Relaxed structures: LiCuAg3Zn4

Biaxial strain was applied to LiCuAg3Zn4 in the (010) plane. Positive strain is tensile. Indices refer to the conventional cell of the ordered crystal (Imm2). On the tetragonal axes of the simpler crystal in which Cu and Ag aren't told apart, (010) is of the type {100}. The atoms and the rest of the lattice relaxed, so that the only stress is the imposed one.

LiCuAg3Zn4 (Imm2), relaxed in GAM (VASP):
{"group": "Imm2", "cell": {"a": 4.147, "b": 8.362, "c": 8.421}, "sites": [["Ag", "2a", 0, 0, 0.6758], ["Ag", "4d", 0, 0.3249, 0.9967], ["Cu", "2a", 0, 0, 0.3227], ["Li", "2a", 0, 0, 0.0044], ["Zn", "4d", 0, 0.329, 0.3334], ["Zn", "4d", 0, 0.3394, 0.6685]]}

LiCuAg3Zn4 (Imm2), relaxed in HISS (our DFT code):
{"group": "Imm2", "cell": {"a": 4.047, "b": 8.174, "c": 8.247}, "sites": [["Ag", "2a", 0, 0, 0.6784], ["Ag", "4d", 0, 0.3238, 0.9968], ["Cu", "2a", 0, 0, 0.3209], ["Li", "2a", 0, 0, 0.0043], ["Zn", "4d", 0, 0.3258, 0.3316], ["Zn", "4d", 0, 0.3398, 0.6698]]}

LiCuAg3Zn4 (Imm2), +0.5% biaxial strain in the (010) plane, relaxed in r2SCAN (our DFT code):
{"group": "Imm2", "cell": {"a": 3.977, "b": 8.093, "c": 8.257}, "sites": [["Ag", "2a", 0, 0, 0.3208], ["Ag", "4d", 0, 0.324, 0.0036], ["Cu", "2a", 0, 0, 0.6806], ["Li", "2a", 0, 0, 0.9958], ["Zn", "4d", 0, 0.3258, 0.6683], ["Zn", "4d", 0, 0.3413, 0.3295]]}

LiCuAg3Zn4 (Imm2), +0.5% biaxial strain in the (010) plane, relaxed in PBEsol (our DFT code):
{"group": "Imm2", "cell": {"a": 3.931, "b": 8.058, "c": 8.204}, "sites": [["Ag", "2a", 0, 0, 0.6784], ["Ag", "4d", 0, 0.3245, 0.9962], ["Cu", "2a", 0, 0, 0.3218], ["Li", "2a", 0, 0, 0.0042], ["Zn", "4d", 0, 0.327, 0.332], ["Zn", "4d", 0, 0.3412, 0.6696]]}

LiCuAg3Zn4 (Imm2), +0.5% biaxial strain in the (010) plane, relaxed in GAM (VASP):
{"group": "Imm2", "cell": {"a": 4.168, "b": 8.347, "c": 8.463}, "sites": [["Ag", "2a", 0, 0, 0.6756], ["Ag", "4d", 0, 0.3248, 0.9967], ["Cu", "2a", 0, 0, 0.3227], ["Li", "2a", 0, 0, 0.0044], ["Zn", "4d", 0, 0.3289, 0.3332], ["Zn", "4d", 0, 0.3392, 0.6687]]}

LiCuAg3Zn4 (Imm2), +0.5% biaxial strain in the (010) plane, relaxed in HSE06 (our DFT code):
{"group": "Imm2", "cell": {"a": 4.057, "b": 8.184, "c": 8.32}, "sites": [["Ag", "2a", 0, 0, 0.3217], ["Ag", "4d", 0, 0.3239, 0.0035], ["Cu", "2a", 0, 0, 0.6787], ["Li", "2a", 0, 0, 0.9958], ["Zn", "4d", 0, 0.3262, 0.6684], ["Zn", "4d", 0, 0.3398, 0.33]]}

LiCuAg3Zn4 (Imm2), +0.5% biaxial strain in the (010) plane, relaxed in HISS (our DFT code):
{"group": "Imm2", "cell": {"a": 4.067, "b": 8.149, "c": 8.288}, "sites": [["Ag", "2a", 0, 0, 0.3217], ["Ag", "4d", 0, 0.3237, 0.0033], ["Cu", "2a", 0, 0, 0.6792], ["Li", "2a", 0, 0, 0.9957], ["Zn", "4d", 0, 0.3258, 0.6687], ["Zn", "4d", 0, 0.3396, 0.3297]]}

LiCuAg3Zn4 (Imm2), +1% biaxial strain in the (010) plane, relaxed in r2SCAN (our DFT code):
{"group": "Imm2", "cell": {"a": 3.997, "b": 8.063, "c": 8.298}, "sites": [["Ag", "2a", 0, 0, 0.3209], ["Ag", "4d", 0, 0.3239, 0.0037], ["Cu", "2a", 0, 0, 0.6809], ["Li", "2a", 0, 0, 0.9957], ["Zn", "4d", 0, 0.3257, 0.6686], ["Zn", "4d", 0, 0.341, 0.329]]}

LiCuAg3Zn4 (Imm2), +1% biaxial strain in the (010) plane, relaxed in PBEsol (our DFT code):
{"group": "Imm2", "cell": {"a": 3.95, "b": 8.027, "c": 8.244}, "sites": [["Ag", "2a", 0, 0, 0.6784], ["Ag", "4d", 0, 0.3244, 0.9961], ["Cu", "2a", 0, 0, 0.3216], ["Li", "2a", 0, 0, 0.0043], ["Zn", "4d", 0, 0.3269, 0.3317], ["Zn", "4d", 0, 0.3409, 0.6701]]}

LiCuAg3Zn4 (Imm2), +1% biaxial strain in the (010) plane, relaxed in GAM (VASP):
{"group": "Imm2", "cell": {"a": 4.189, "b": 8.332, "c": 8.506}, "sites": [["Ag", "2a", 0, 0, 0.6753], ["Ag", "4d", 0, 0.3247, 0.9966], ["Cu", "2a", 0, 0, 0.3227], ["Li", "2a", 0, 0, 0.0045], ["Zn", "4d", 0, 0.3289, 0.3331], ["Zn", "4d", 0, 0.3391, 0.669]]}

LiCuAg3Zn4 (Imm2), +1% biaxial strain in the (010) plane, relaxed in HSE06 (our DFT code):
{"group": "Imm2", "cell": {"a": 4.077, "b": 8.159, "c": 8.362}, "sites": [["Ag", "2a", 0, 0, 0.3218], ["Ag", "4d", 0, 0.3239, 0.0035], ["Cu", "2a", 0, 0, 0.6789], ["Li", "2a", 0, 0, 0.9957], ["Zn", "4d", 0, 0.3261, 0.6687], ["Zn", "4d", 0, 0.3396, 0.3296]]}

LiCuAg3Zn4 (Imm2), +1% biaxial strain in the (010) plane, relaxed in HISS (our DFT code):
{"group": "Imm2", "cell": {"a": 4.087, "b": 8.127, "c": 8.329}, "sites": [["Ag", "2a", 0, 0, 0.6782], ["Ag", "4d", 0, 0.3236, 0.9966], ["Cu", "2a", 0, 0, 0.3207], ["Li", "2a", 0, 0, 0.0044], ["Zn", "4d", 0, 0.3258, 0.3311], ["Zn", "4d", 0, 0.3395, 0.6707]]}

LiCuAg3Zn4 (Imm2), +1.5% biaxial strain in the (010) plane, relaxed in r2SCAN (our DFT code):
{"group": "Imm2", "cell": {"a": 4.017, "b": 8.036, "c": 8.339}, "sites": [["Ag", "2a", 0, 0, 0.321], ["Ag", "4d", 0, 0.3238, 0.0038], ["Cu", "2a", 0, 0, 0.6811], ["Li", "2a", 0, 0, 0.9956], ["Zn", "4d", 0, 0.3257, 0.6688], ["Zn", "4d", 0, 0.3408, 0.3285]]}

LiCuAg3Zn4 (Imm2), +1.5% biaxial strain in the (010) plane, relaxed in PBEsol (our DFT code):
{"group": "Imm2", "cell": {"a": 3.97, "b": 7.997, "c": 8.285}, "sites": [["Ag", "2a", 0, 0, 0.3217], ["Ag", "4d", 0, 0.3243, 0.004], ["Cu", "2a", 0, 0, 0.6785], ["Li", "2a", 0, 0, 0.9956], ["Zn", "4d", 0, 0.3268, 0.6686], ["Zn", "4d", 0, 0.3406, 0.3294]]}

LiCuAg3Zn4 (Imm2), +1.5% biaxial strain in the (010) plane, relaxed in GAM (VASP):
{"group": "Imm2", "cell": {"a": 4.209, "b": 8.318, "c": 8.548}, "sites": [["Ag", "2a", 0, 0, 0.6751], ["Ag", "4d", 0, 0.3246, 0.9966], ["Cu", "2a", 0, 0, 0.3227], ["Li", "2a", 0, 0, 0.0045], ["Zn", "4d", 0, 0.3289, 0.333], ["Zn", "4d", 0, 0.3389, 0.6692]]}

LiCuAg3Zn4 (Imm2), +1.5% biaxial strain in the (010) plane, relaxed in HSE06 (our DFT code):
{"group": "Imm2", "cell": {"a": 4.097, "b": 8.137, "c": 8.403}, "sites": [["Ag", "2a", 0, 0, 0.6781], ["Ag", "4d", 0, 0.3238, 0.9964], ["Cu", "2a", 0, 0, 0.321], ["Li", "2a", 0, 0, 0.0043], ["Zn", "4d", 0, 0.3261, 0.3311], ["Zn", "4d", 0, 0.3394, 0.6708]]}

LiCuAg3Zn4 (Imm2), +1.5% biaxial strain in the (010) plane, relaxed in HISS (our DFT code):
{"group": "Imm2", "cell": {"a": 4.107, "b": 8.107, "c": 8.371}, "sites": [["Ag", "2a", 0, 0, 0.6781], ["Ag", "4d", 0, 0.3236, 0.9965], ["Cu", "2a", 0, 0, 0.3206], ["Li", "2a", 0, 0, 0.0044], ["Zn", "4d", 0, 0.3259, 0.3308], ["Zn", "4d", 0, 0.3393, 0.6711]]}

LiCuAg3Zn4 (Imm2), +1.5% biaxial strain in the (010) plane, other dimensions held, relaxed in r2SCAN (our DFT code):
{"group": "Imm2", "cell": {"a": 4.017, "b": 8.124, "c": 8.339}, "sites": [["Ag", "2a", 0, 0, 0.321], ["Ag", "4d", 0, 0.3242, 0.0036], ["Cu", "2a", 0, 0, 0.6808], ["Li", "2a", 0, 0, 0.9958], ["Zn", "4d", 0, 0.3247, 0.6692], ["Zn", "4d", 0, 0.341, 0.3284]]}

LiCuAg3Zn4 (Imm2), +1.5% biaxial strain in the (010) plane, other dimensions held, relaxed in PBEsol (our DFT code):
{"group": "Imm2", "cell": {"a": 3.97, "b": 8.09, "c": 8.285}, "sites": [["Ag", "2a", 0, 0, 0.3219], ["Ag", "4d", 0, 0.3247, 0.0039], ["Cu", "2a", 0, 0, 0.678], ["Li", "2a", 0, 0, 0.9958], ["Zn", "4d", 0, 0.326, 0.6689], ["Zn", "4d", 0, 0.3408, 0.3294]]}

LiCuAg3Zn4 (Imm2), +1.5% biaxial strain in the (010) plane, other dimensions held, relaxed in GAM (VASP):
{"group": "Imm2", "cell": {"a": 4.209, "b": 8.362, "c": 8.548}, "sites": [["Ag", "2a", 0, 0, 0.6751], ["Ag", "4d", 0, 0.3248, 0.9966], ["Cu", "2a", 0, 0, 0.3228], ["Li", "2a", 0, 0, 0.0045], ["Zn", "4d", 0, 0.3287, 0.333], ["Zn", "4d", 0, 0.339, 0.6692]]}

LiCuAg3Zn4 (Imm2), +1.5% biaxial strain in the (010) plane, other dimensions held, relaxed in HSE06 (our DFT code):
{"group": "Imm2", "cell": {"a": 4.097, "b": 8.21, "c": 8.403}, "sites": [["Ag", "2a", 0, 0, 0.678], ["Ag", "4d", 0, 0.3241, 0.9965], ["Cu", "2a", 0, 0, 0.3213], ["Li", "2a", 0, 0, 0.0042], ["Zn", "4d", 0, 0.3255, 0.3309], ["Zn", "4d", 0, 0.3395, 0.6709]]}

LiCuAg3Zn4 (Imm2), +1.5% biaxial strain in the (010) plane, other dimensions held, relaxed in HISS (our DFT code):
{"group": "Imm2", "cell": {"a": 4.107, "b": 8.174, "c": 8.371}, "sites": [["Ag", "2a", 0, 0, 0.678], ["Ag", "4d", 0, 0.3238, 0.9967], ["Cu", "2a", 0, 0, 0.3209], ["Li", "2a", 0, 0, 0.0043], ["Zn", "4d", 0, 0.3252, 0.3306], ["Zn", "4d", 0, 0.3393, 0.6711]]}
